Monoclinic Ba2SOCl2 from first principles

This crystal was modelled from CaOCl (C2/m) by replacing 50% of the O by S in an ordered pattern, then replacing Ca by Ba.

VASP relaxed the cell in HSE06+D3, with PBE PAW potentials (O, S, Cl, Ba_sv_GW), a 520 eV cutoff, Gaussian smearing of 0.02 eV, 25% exact exchange screened at 0.2 1/Å, and energies, forces and stresses corrected to twice the k-points along each axis by r2SCAN's change. That geometry also served for rSCAN (GPAW). A copy was also relaxed with r2SCAN+D3(BJ) (VASP).

Computing times, on virtual CPUs of a shared Intel Xeon server
Method | k-points | One run
HSE06+D3 (VASP) | 4×4×2 | not given
r2SCAN+D3(BJ) (VASP) | 7×7×3 | not given
rSCAN (GPAW) | 7×7×3 | 5.9 min on 4 CPUs
HSE12s (VASP) | 4×4×2 | not given
One run is the wall time to compute the 6-atom cell from scratch, at fixed geometry with those k-points, plus any analysis of its bands, orbitals and charges, which differs between methods. Semilocal runs correct the energies, forces and stresses of HSE06+D3 (VASP) and HSE12s (VASP) for a coarse k-mesh, and a single run's time leaves them out.

The cell's proportions changed by 29% as it relaxed. A machine-learned potential finds that this structure, once disturbed, distorts and gains at least 27 meV per atom. The formation energy's elemental references include the S8 molecule. HSE06+D3 (VASP): In tests on layered crystals, this functional mostly had a layer's own lattice within 1%, but put the layers 2 to 3% too far apart. The HSE06+D3 k-mesh is coarse, which can put its gap about 0.05 eV off.

The crystal is monoclinic (C2). Its primitive cell in POSCAR format:
Ba2SOCl2
1.0
4.0653 -2.5828 0.1644
4.0653 2.5828 0.1644
-0.4133 0 8.0677
S O Cl Ba
1 1 2 2
Direct
0.5939 0.4061 0
0.2711 0.7289 0
0.2112 0.1446 0.3714
0.8554 0.7888 0.6286
0.2093 0.1409 0.7763
0.8591 0.7907 0.2237

Property | HSE06+D3 | r2SCAN+D3(BJ) | rSCAN
Band gap (eV) | 3.55 | 2.55 | 2.53
Formation energy (eV/atom) | n/a | −2.487 | n/a
Volume per atom (Å³) | 28.29 | 28.19 | n/a
Harmonic-mean electron mass (m_e) | 0.964 | 1.015 | 1.017

In HSE06+D3 the valence edge is mainly S p and O p. TASK in the program GPAW has no result, as it didn't converge within the allowed steps. The machine-learned potential MACE-MPA-0+D3(BJ) has no result, as it relaxes the parent to another structure.

At 0 K, rev-vdW-DF2 in the program VASP finds it unstable, with imaginary vibration at the zone centre (down to 81i cm⁻¹).